Relaxed structures: Fe5Co6In

In Fe5Co6In, a fraction x of the In atoms was replaced by Al. Every composition used one cell of 24 atoms with 2 of these sites, and the atoms and the lattice relaxed.

Fe5Co6In (C2/m), spin-polarized, relaxed in r2SCAN:
{"group": "C2/m", "cell": {"a": 7.086, "b": 12.221, "c": 4.069, "beta": 124.97}, "sites": [["Co", "4i", 0.2302, 0, 0.7303], ["Co", "8j", 0.2401, 0.1731, 0.2401], ["Fe", "2a", 0, 0, 0], ["Fe", "4g", 0, 0.3339, 0], ["Fe", "4h", 0, 0.1678, 0.5], ["In", "2d", 0, 0.5, 0.5]]}

Fe5Co6In (C2/m), spin-polarized, relaxed in PBEsol:
{"group": "C2/m", "cell": {"a": 7.01, "b": 12.063, "c": 4.02, "beta": 124.94}, "sites": [["Co", "4i", 0.2296, 0, 0.7297], ["Co", "8j", 0.2398, 0.1729, 0.2397], ["Fe", "2a", 0, 0, 0], ["Fe", "4g", 0, 0.3336, 0], ["Fe", "4h", 0, 0.1683, 0.5], ["In", "2d", 0, 0.5, 0.5]]}

Fe10Co12AlIn (C2/m), spin-polarized, relaxed in PBEsol:
{"group": "C2/m", "cell": {"a": 6.936, "b": 12.003, "c": 6.932, "beta": 109.49}, "sites": [["Al", "2b", 0, 0.5, 0], ["Co", "4i", 0.112, 0.5, 0.373], ["Co", "4i", 0.1265, 0, 0.8887], ["Co", "8j", 0.1264, 0.3315, 0.8735], ["Co", "8j", 0.1296, 0.1732, 0.3701], ["Fe", "4g", 0, 0.168, 0], ["Fe", "4h", 0, 0.333, 0.5], ["Fe", "4i", 0.25, 0.5, 0.7499], ["Fe", "8j", 0.2486, 0.3341, 0.2464], ["In", "2c", 0, 0, 0.5]]}

Fe5Co6Al (C2/m), spin-polarized, relaxed in r2SCAN:
{"group": "C2/m", "cell": {"a": 6.954, "b": 12.05, "c": 4.014, "beta": 125.17}, "sites": [["Al", "2d", 0, 0.5, 0.5], ["Co", "4i", 0.2437, 0, 0.7438], ["Co", "8j", 0.2467, 0.169, 0.2467], ["Fe", "2a", 0, 0, 0], ["Fe", "4g", 0, 0.3353, 0], ["Fe", "4h", 0, 0.1672, 0.5]]}

Fe5Co6Al (C2/m), spin-polarized, relaxed in PBEsol:
{"group": "C2/m", "cell": {"a": 6.872, "b": 11.911, "c": 3.969, "beta": 125.23}, "sites": [["Al", "2d", 0, 0.5, 0.5], ["Co", "4i", 0.2452, 0, 0.7453], ["Co", "8j", 0.2475, 0.1685, 0.2475], ["Fe", "2a", 0, 0, 0], ["Fe", "4g", 0, 0.3342, 0], ["Fe", "4h", 0, 0.167, 0.5]]}
